Magnetic moments of Tb6Ni6As17 (I-43m)

The starting structure is that of Ce6Pd6P17 (I-43m), with Ce replaced by Tb, Pd replaced by Ni, and P replaced by As.

Method
VASP relaxed the atoms and the lattice in PBE, with PBE PAW potentials (Ni_pv, As, Tb_3), a 520 eV cutoff, Gaussian smearing of 0.1 eV and 4×4×4 k-points along the computed cell's own vectors. The spins are collinear and spin–orbit coupling is left out, so no moment has an orbital part. An atom's moment is the part within a sphere round it, so the atoms' moments needn't add up to the cell's.

Computing times, on virtual CPUs of a shared Intel Xeon server
Method | k-points | Work | Runs | Total CPU time
PBE (VASP) | 4×4×4 | 1 cell of 29 atoms, relaxed | 4 | 4.9 h
A total includes any relaxation, mostly from another method's geometry, and further runs for band edges, spin states, other properties or references, whose cells and meshes can differ.

The 4f electrons of Tb are frozen in the core, as in Tb³⁺, so no computed moment includes theirs. By Hund's rules the free ion has 9 μB, from spin and orbit together, and a crystal's field can lower that. The PBE formation energy is against the pure elements, each relaxed by the same method, and has no fitted corrections. In a test on known compounds, such values lay typically 0.05 eV per atom from measured enthalpies, and over 0.18 in one case of ten. It doesn't show whether the crystal is stable against other compounds.

Structure
The crystal is cubic, I-43m (No. 217), with a = 10.432 Å. These and the sites are of the conventional cell, and the computed one has 29 atoms.

Element | Site | Position | Spin moment in PBE, without the 4f electrons of Tb (μB)
Ni | 12d | 0, 1/4, 1/2 | 0.00
As | 24g | 0.0640, 0.2936, 0.2936 | 0.00
As | 8c | 0.3032, 0.3032, 0.3032 | 0.00
As | 2a | 0, 0, 0 | 0.00
Tb | 12e | 0, 0, 0.2899 | 0.00

Results
Net spin moment of the 29-atom cell, without the 4f electrons of Tb: PBE gives 0.00 μB
Formation energy: PBE gives −0.623 eV/atom
Volume: PBE gives 19.58 Å³ per atom

In PBE the state given has no atom with a moment of 0.1 μB or more, and no gap or one of under 0.1 eV. Its spins started with sizes of 1.5 μB on Ni. The crystal was first relaxed from a start with parallel spins, and two other patterns of signs were then tried at that geometry. Both ended with much the same moments as the first. An order that wasn't tried may lie lower. The relaxation kept the symmetry of the atoms and their starting spins. Any distortions of under 0.02 Å were then averaged out.